Relaxed structures: MoRu4Co

Films of MoRu4Co with (11-20) faces were cut to different thicknesses. Each has the bulk's composition, and bare surfaces. The in-plane lattice was held at the bulk's, and all atoms relaxed.

MoRu4Co (P-6m2), spin-polarized, relaxed in r2SCAN:
{"group": "P-6m2", "cell": {"a": 2.707, "c": 12.748}, "sites": [["Co", "1a", 0, 0, 0], ["Mo", "1d", "1/3", "2/3", 0.5], ["Ru", "2g", 0, 0, 0.3244], ["Ru", "2h", "1/3", "2/3", 0.159]]}

MoRu4Co (P-6m2), spin-polarized, relaxed in PBEsol:
{"group": "P-6m2", "cell": {"a": 2.691, "c": 12.654}, "sites": [["Co", "1a", 0, 0, 0], ["Mo", "1d", "1/3", "2/3", 0.5], ["Ru", "2g", 0, 0, 0.3241], ["Ru", "2h", "1/3", "2/3", 0.1571]]}

The (11-20) surface of MoRu4Co (P-6m2), 4.0 Å film, spin-polarized, relaxed in r2SCAN:
18
Lattice="12.7454 0 0 0 4.6889 0 0 0 15.6908" pbc="T T F"
Mo 6.373 0.892 6.547
Ru 2.057 0.898 6.636
Ru 10.689 0.898 6.636
Ru 4.214 2.246 6.587
Ru 8.531 2.246 6.587
Co 0 2.205 6.688
Mo 6.373 3.054 7.845
Ru 2.077 3.237 7.845
Ru 10.669 3.237 7.845
Ru 4.318 4.609 7.845
Ru 8.428 4.609 7.845
Co 0 4.683 7.845
Co 0 2.205 9.003
Ru 2.057 0.898 9.055
Mo 6.373 0.892 9.144
Ru 10.689 0.898 9.055
Ru 4.214 2.246 9.104
Ru 8.531 2.246 9.104

The (11-20) surface of MoRu4Co (P-6m2), 4.0 Å film, spin-polarized, relaxed in PBEsol:
18
Lattice="12.6539 0 0 0 4.6607 0 0 0 15.6908" pbc="T T F"
Mo 6.327 0.865 6.525
Ru 4.159 2.223 6.594
Ru 8.495 2.223 6.594
Ru 2.021 0.933 6.664
Ru 10.633 0.933 6.664
Co 0 2.186 6.749
Mo 6.327 3.008 7.845
Ru 2.089 3.292 7.845
Ru 10.565 3.292 7.845
Co 0 4.496 7.845
Ru 4.318 4.566 7.845
Ru 8.336 4.566 7.845
Co 0 2.186 8.942
Ru 2.021 0.933 9.027
Ru 10.633 0.933 9.027
Ru 4.159 2.223 9.097
Ru 8.495 2.223 9.097
Mo 6.327 0.865 9.166

The (11-20) surface of MoRu4Co (P-6m2), 5.4 Å film, spin-polarized, relaxed in r2SCAN:
24
Lattice="12.7454 0 0 0 4.6889 0 0 0 17.0362" pbc="T T F"
Mo 6.373 0.965 6.488
Ru 2.077 0.845 6.617
Ru 10.668 0.845 6.617
Ru 4.226 2.257 6.617
Ru 8.519 2.257 6.617
Co 0 2.226 6.821
Ru 2.086 3.164 7.849
Mo 6.373 3.16 7.821
Ru 10.66 3.164 7.849
Co 0 4.638 7.811
Ru 4.242 4.65 7.787
Ru 8.504 4.65 7.787
Ru 2.086 0.82 9.187
Mo 6.373 0.816 9.215
Ru 10.66 0.82 9.187
Co 0 2.293 9.225
Ru 4.242 2.306 9.249
Ru 8.504 2.306 9.249
Co 0 4.571 10.216
Ru 2.077 3.19 10.42
Ru 10.668 3.19 10.42
Ru 4.226 4.602 10.42
Ru 8.519 4.602 10.42
Mo 6.373 3.309 10.548

The (11-20) surface of MoRu4Co (P-6m2), 5.4 Å film, spin-polarized, relaxed in PBEsol:
24
Lattice="12.6539 0 0 0 4.6607 0 0 0 17.0362" pbc="T T F"
Mo 6.327 0.96 6.499
Ru 4.159 2.223 6.626
Ru 8.495 2.223 6.626
Ru 2.028 0.883 6.694
Ru 10.626 0.883 6.694
Co 0 2.156 6.835
Mo 6.327 3.145 7.806
Ru 2.055 3.193 7.817
Ru 10.599 3.193 7.817
Ru 4.212 4.618 7.794
Ru 8.442 4.618 7.794
Co 0 4.529 7.862
Mo 6.327 0.815 9.231
Ru 2.055 0.863 9.22
Ru 10.599 0.863 9.22
Co 0 2.199 9.174
Ru 4.212 2.288 9.242
Ru 8.442 2.288 9.242
Co 0 4.486 10.201
Ru 2.028 3.214 10.343
Ru 10.626 3.214 10.343
Ru 4.159 4.554 10.411
Ru 8.495 4.554 10.411
Mo 6.327 3.291 10.537

The (11-20) surface of MoRu4Co (P-6m2), 6.7 Å film, spin-polarized, relaxed in r2SCAN:
30
Lattice="12.7454 0 0 0 4.6889 0 0 0 18.3816" pbc="T T F"
Mo 6.373 0.913 6.462
Ru 2.043 0.821 6.642
Ru 10.703 0.821 6.642
Ru 4.2 2.303 6.556
Ru 8.545 2.303 6.556
Co 0 2.263 6.799
Mo 6.373 3.068 7.746
Ru 2.084 3.163 7.83
Ru 10.661 3.163 7.83
Ru 4.254 4.674 7.8
Ru 8.491 4.674 7.8
Co 0 4.673 7.905
Ru 2.1 0.777 9.191
Mo 6.373 0.772 9.191
Ru 10.645 0.777 9.191
Co 0 2.291 9.191
Ru 4.224 2.362 9.191
Ru 8.521 2.362 9.191
Co 0 4.673 10.476
Mo 6.373 3.068 10.635
Ru 2.084 3.163 10.551
Ru 10.661 3.163 10.551
Ru 4.254 4.674 10.582
Ru 8.491 4.674 10.582
Co 0 2.263 11.583
Ru 2.043 0.821 11.739
Ru 10.703 0.821 11.739
Ru 4.2 2.303 11.825
Ru 8.545 2.303 11.825
Mo 6.373 0.913 11.919

The (11-20) surface of MoRu4Co (P-6m2), 6.7 Å film, spin-polarized, relaxed in PBEsol:
30
Lattice="12.6539 0 0 0 4.6607 0 0 0 18.3816" pbc="T T F"
Mo 6.327 0.906 6.467
Ru 4.129 2.266 6.583
Ru 8.525 2.266 6.583
Ru 1.987 0.861 6.673
Ru 10.667 0.861 6.673
Co 0 2.242 6.814
Mo 6.327 3.061 7.749
Ru 2.049 3.185 7.847
Ru 10.605 3.185 7.847
Ru 4.227 4.632 7.792
Ru 8.427 4.632 7.792
Co 0 4.555 7.944
Ru 2.06 0.772 9.191
Mo 6.327 0.775 9.191
Ru 10.594 0.772 9.191
Co 0 2.302 9.191
Ru 4.183 2.321 9.191
Ru 8.471 2.321 9.191
Co 0 4.555 10.438
Ru 2.049 3.185 10.535
Ru 10.605 3.185 10.535
Mo 6.327 3.061 10.632
Ru 4.227 4.632 10.59
Ru 8.427 4.632 10.59
Co 0 2.242 11.568
Ru 1.987 0.861 11.708
Ru 10.667 0.861 11.708
Ru 4.129 2.266 11.799
Ru 8.525 2.266 11.799
Mo 6.327 0.906 11.915

The (11-20) surface of MoRu4Co (P-6m2), 8.1 Å film, spin-polarized, relaxed in r2SCAN:
36
Lattice="12.7454 0 0 0 4.6889 0 0 0 19.727" pbc="T T F"
Mo 6.373 0.875 6.478
Ru 2.025 0.81 6.636
Ru 10.72 0.81 6.636
Ru 4.199 2.314 6.553
Ru 8.547 2.314 6.553
Co 0 2.228 6.892
Mo 6.373 3.075 7.711
Ru 4.225 0 7.79
Ru 8.52 0 7.79
Ru 2.107 3.155 7.847
Ru 10.638 3.155 7.847
Co 0 4.623 7.904
Mo 6.373 0.788 9.137
Ru 2.076 0.799 9.176
Ru 10.67 0.799 9.176
Ru 4.214 2.362 9.184
Ru 8.531 2.362 9.184
Co 0 2.351 9.281
Co 0 0.007 10.446
Ru 4.214 0.018 10.543
Ru 8.531 0.018 10.543
Ru 2.076 3.143 10.551
Mo 6.373 3.132 10.59
Ru 10.67 3.143 10.551
Co 0 2.279 11.823
Ru 2.107 0.811 11.88
Ru 10.638 0.811 11.88
Ru 4.225 2.344 11.937
Ru 8.52 2.344 11.937
Mo 6.373 0.73 12.016
Co 0 4.573 12.835
Ru 2.025 3.155 13.091
Ru 10.72 3.155 13.091
Mo 6.373 3.22 13.249
Ru 4.199 4.659 13.174
Ru 8.547 4.659 13.174

The (11-20) surface of MoRu4Co (P-6m2), 8.1 Å film, spin-polarized, relaxed in PBEsol:
36
Lattice="12.6539 0 0 0 4.6607 0 0 0 19.727" pbc="T T F"
Mo 6.327 0.889 6.497
Ru 4.118 2.279 6.576
Ru 8.536 2.279 6.576
Ru 1.956 0.817 6.663
Ru 10.698 0.817 6.663
Co 0 2.25 6.856
Mo 6.327 3.074 7.71
Ru 4.176 4.654 7.798
Ru 8.478 4.654 7.798
Ru 2.058 3.162 7.867
Ru 10.596 3.162 7.867
Co 0 4.566 7.973
Ru 2.047 0.795 9.195
Mo 6.327 0.779 9.15
Ru 10.607 0.795 9.195
Co 0 2.3 9.234
Ru 4.177 2.337 9.185
Ru 8.477 2.337 9.185
Ru 4.177 0.006 10.542
Ru 8.477 0.006 10.542
Ru 2.047 3.126 10.532
Ru 10.607 3.126 10.532
Co 0 4.631 10.493
Mo 6.327 3.11 10.577
Co 0 2.236 11.754
Ru 2.058 0.832 11.86
Ru 10.596 0.832 11.86
Ru 4.176 2.323 11.929
Ru 8.478 2.323 11.929
Mo 6.327 0.744 12.017
Co 0 4.581 12.871
Ru 1.956 3.147 13.064
Ru 10.698 3.147 13.064
Mo 6.327 3.219 13.23
Ru 4.118 4.609 13.151
Ru 8.536 4.609 13.151
